Relaxed structures: Ga4TeSe2S

Biaxial strain was applied to Ga4TeSe2S in the (0001) plane. Positive strain is tensile. The atoms and the rest of the lattice relaxed, so that the only stress is the imposed one.

Ga4TeSe2S (P3m1), +1.5% biaxial strain in the (0001) plane, relaxed in PBE+D3(BJ) (GPAW):
{"group": "P3m1", "cell": {"a": 3.877, "c": 15.694}, "sites": [["Ga", "1a", 0, 0, 0.0719], ["Ga", "1a", 0, 0, 0.9155], ["Ga", "1c", "2/3", "1/3", 0.4345], ["Ga", "1c", "2/3", "1/3", 0.5906], ["S", "1b", "1/3", "2/3", 0.652], ["Se", "1c", "2/3", "1/3", 0.1447], ["Se", "1c", "2/3", "1/3", 0.8436], ["Te", "1b", "1/3", "2/3", 0.3472]]}

Ga4TeSe2S (P3m1), +3% biaxial strain in the (0001) plane, relaxed in PBE+D3(BJ) (GPAW):
{"group": "P3m1", "cell": {"a": 3.934, "c": 15.506}, "sites": [["Ga", "1a", 0, 0, 0.0726], ["Ga", "1a", 0, 0, 0.9141], ["Ga", "1c", "2/3", "1/3", 0.434], ["Ga", "1c", "2/3", "1/3", 0.5923], ["S", "1b", "1/3", "2/3", 0.652], ["Se", "1c", "2/3", "1/3", 0.1444], ["Se", "1c", "2/3", "1/3", 0.8432], ["Te", "1b", "1/3", "2/3", 0.3475]]}

Ga4TeSe2S (P3m1), +3% biaxial strain in the (0001) plane, other dimensions held, relaxed in PBE+D3(BJ) (GPAW):
{"group": "P3m1", "cell": {"a": 3.934, "c": 15.866}, "sites": [["Ga", "1a", 0, 0, 0.0716], ["Ga", "1a", 0, 0, 0.9162], ["Ga", "1c", "2/3", "1/3", 0.4348], ["Ga", "1c", "2/3", "1/3", 0.59], ["S", "1b", "1/3", "2/3", 0.649], ["Se", "1c", "2/3", "1/3", 0.1422], ["Se", "1c", "2/3", "1/3", 0.8463], ["Te", "1b", "1/3", "2/3", 0.3499]]}
